Relaxed structures: HfSn4SSe9

Sheets with different numbers of layers were taken from layered HfSn4SSe9, stacked as in the bulk. Each sheet stands free in vacuum, and its atoms and in-plane lattice relaxed.

HfSn4SSe9 (Cm), relaxed in rVV10 (our DFT code):
{"group": "Cm", "cell": {"a": 14.005, "b": 3.88, "c": 14.754, "beta": 95.5}, "sites": [["Hf", "2a", 0.2021, 0, 0.5993], ["S", "2a", 0.237, 0, 0.2857], ["Se", "2a", 0.0294, 0, 0.6743], ["Se", "2a", 0.0715, 0.5, 0.1226], ["Se", "2a", 0.1301, 0.5, 0.4812], ["Se", "2a", 0.1713, 0, 0.9185], ["Se", "2a", 0.2714, 0.5, 0.7152], ["Se", "2a", 0.3241, 0.5, 0.0804], ["Se", "2a", 0.3713, 0, 0.5224], ["Se", "2a", 0.4253, 0, 0.8806], ["Se", "2a", 0.4726, 0.5, 0.3198], ["Sn", "2a", 0.0965, 0.5, 0.7982], ["Sn", "2a", 0.3007, 0.5, 0.3991], ["Sn", "2a", 0.3974, 0, 0.2015], ["Sn", "2a", 0.499, 0.5, 0.0013]]}

HfSn4SSe9 (Cm), relaxed in r2SCAN+D3(BJ) (our DFT code):
{"group": "Cm", "cell": {"a": 14.163, "b": 3.792, "c": 14.512, "beta": 93.01}, "sites": [["Hf", "2a", 0.2006, 0, 0.5987], ["S", "2a", 0.2432, 0, 0.2885], ["Se", "2a", 0.0317, 0, 0.6786], ["Se", "2a", 0.0668, 0.5, 0.1184], ["Se", "2a", 0.1342, 0.5, 0.4811], ["Se", "2a", 0.165, 0, 0.9156], ["Se", "2a", 0.266, 0.5, 0.7147], ["Se", "2a", 0.3298, 0.5, 0.0845], ["Se", "2a", 0.3681, 0, 0.5193], ["Se", "2a", 0.4295, 0, 0.8826], ["Se", "2a", 0.4693, 0.5, 0.318], ["Sn", "2a", 0.0964, 0.5, 0.7979], ["Sn", "2a", 0.3022, 0.5, 0.3998], ["Sn", "2a", 0.3994, 0, 0.2019], ["Sn", "2a", 0.4978, 0.5, 0.0005]]}

A sheet of HfSn4SSe9 (Cm), 1 layer, relaxed in HSE06+D3 (VASP):
15
Lattice="16.523 -0.0084 0 -0.4304 3.7552 0 0 0 16.2632" pbc="T T F"
Se 4.401 0.504 6.5
Se 0.837 1.998 6.483
Se 7.439 2.755 6.603
Se 13.822 3.487 6.585
S 10.847 1.243 6.838
Sn 3.055 2.253 8.03
Hf 6.548 0.751 8.141
Sn 16.071 3.744 8.064
Sn 13.016 1.492 8.207
Sn 9.58 3 8.25
Se 2.196 0.252 9.6
Se 15.26 1.749 9.682
Se 5.241 2.503 9.663
Se 8.662 0.993 9.787
Se 11.766 3.251 9.806

A sheet of HfSn4SSe9 (Cm), 1 layer, relaxed in rVV10 (our DFT code):
15
Lattice="16.8731 -0.0129 0 -0.4405 3.8435 0 0 0 16.2632" pbc="T T F"
Se 0.854 2.045 6.42
Se 4.528 0.519 6.461
Se 14.108 3.564 6.53
Se 7.566 2.814 6.588
S 11.072 1.269 6.795
Sn 3.124 2.305 8.014
Sn 16.412 3.828 8.055
Hf 6.686 0.766 8.166
Sn 13.288 1.523 8.204
Sn 9.774 3.067 8.25
Se 2.249 0.258 9.639
Se 15.588 1.787 9.727
Se 5.367 2.562 9.703
Se 8.83 1.012 9.833
Se 12.014 3.324 9.854

A sheet of HfSn4SSe9 (Cm), 1 layer, relaxed in r2SCAN+D3(BJ) (our DFT code):
15
Lattice="16.5616 -0.013 0 -0.4325 3.7731 0 0 0 16.2632" pbc="T T F"
Se 4.41 0.506 6.496
Se 0.837 2.007 6.477
Se 7.455 2.766 6.601
Se 13.855 3.499 6.576
S 10.875 1.247 6.824
Sn 3.06 2.262 8.032
Hf 6.562 0.752 8.14
Sn 16.108 3.758 8.068
Sn 13.047 1.496 8.205
Sn 9.604 3.012 8.247
Se 2.199 0.252 9.614
Se 15.293 1.753 9.694
Se 5.251 2.513 9.665
Se 8.681 0.995 9.789
Se 11.793 3.263 9.813

A sheet of HfSn4SSe9 (Cm), 2 layers, relaxed in HSE06+D3 (VASP):
30
Lattice="16.5258 -0.0077 0 -0.4304 3.7545 0 0 0 22.3373" pbc="T T F"
Se 4.419 0.507 6.352
Se 0.865 2.001 6.369
Se 7.475 2.759 6.423
Se 13.877 3.493 6.443
S 10.892 1.249 6.662
Sn 3.09 2.256 7.896
Sn 0.013 0.001 7.955
Hf 6.585 0.755 7.96
Sn 13.054 1.496 8.051
Sn 9.622 3.005 8.068
Se 2.24 0.257 9.477
Se 5.292 2.509 9.493
Se 8.7 0.997 9.6
Se 15.28 1.751 9.559
Se 11.796 3.254 9.638
Se 4.387 0.503 12.728
Se 0.855 2 12.78
Se 7.509 2.763 12.77
Se 10.949 1.255 12.853
S 13.947 3.501 13.021
Sn 6.59 0.755 14.292
Sn 3.088 2.256 14.295
Sn 0.028 0.003 14.383
Sn 13.115 1.503 14.443
Hf 9.651 3.008 14.412
Se 2.254 0.258 15.894
Se 8.778 1.006 15.932
Se 5.293 2.509 15.856
Se 15.307 1.755 15.983
Se 11.796 3.254 16.005

A sheet of HfSn4SSe9 (Cm), 2 layers, relaxed in rVV10 (our DFT code):
30
Lattice="16.9371 -0.0114 0 -0.4419 3.855 0 0 0 22.3373" pbc="T T F"
Se 4.497 0.516 6.445
Se 0.841 2.049 6.509
Se 7.622 2.827 6.492
Se 14.204 3.581 6.564
S 11.141 1.277 6.754
Hf 6.721 0.77 8.027
Sn 3.146 2.313 8.05
Sn 13.341 1.529 8.208
Sn 9.835 3.08 8.198
Sn 16.472 3.841 8.152
Se 5.449 2.577 9.616
Se 2.29 0.262 9.701
Se 8.846 1.014 9.746
Se 15.608 1.789 9.801
Se 12.046 3.334 9.84
Se 4.55 0.522 12.514
Se 0.918 2.058 12.524
Se 7.787 2.845 12.643
Se 11.181 1.282 12.752
S 14.3 3.592 12.78
Sn 3.201 2.32 14.124
Sn 0.051 0.006 14.17
Sn 6.78 0.777 14.158
Sn 13.455 1.542 14.257
Hf 9.923 3.09 14.404
Se 2.324 0.266 15.755
Se 15.725 1.803 15.822
Se 5.441 2.576 15.769
Se 9.032 1.035 15.901
Se 12.147 3.345 15.914

A sheet of HfSn4SSe9 (Cm), 2 layers, relaxed in r2SCAN+D3(BJ) (our DFT code):
30
Lattice="16.5719 -0.0122 0 -0.4326 3.774 0 0 0 22.3373" pbc="T T F"
Se 4.427 0.507 6.419
Se 0.861 2.01 6.441
Se 7.492 2.771 6.484
Se 13.919 3.507 6.503
S 10.927 1.252 6.708
Sn 0.007 0.001 8.037
Hf 6.602 0.757 8.024
Sn 3.093 2.266 7.971
Sn 13.089 1.5 8.116
Sn 9.65 3.018 8.124
Se 2.243 0.257 9.566
Se 15.311 1.755 9.648
Se 5.307 2.52 9.562
Se 8.725 1 9.666
Se 11.825 3.267 9.709
Se 4.407 0.505 12.659
Se 0.868 2.011 12.692
Se 7.526 2.774 12.708
Se 10.975 1.258 12.782
S 13.989 3.515 12.923
Sn 6.608 0.757 14.244
Sn 3.1 2.267 14.232
Sn 0.032 0.004 14.3
Hf 9.678 3.021 14.348
Sn 13.156 1.508 14.36
Se 2.255 0.258 15.834
Se 5.302 2.519 15.814
Se 8.807 1.009 15.875
Se 15.353 1.76 15.908
Se 11.834 3.268 15.933
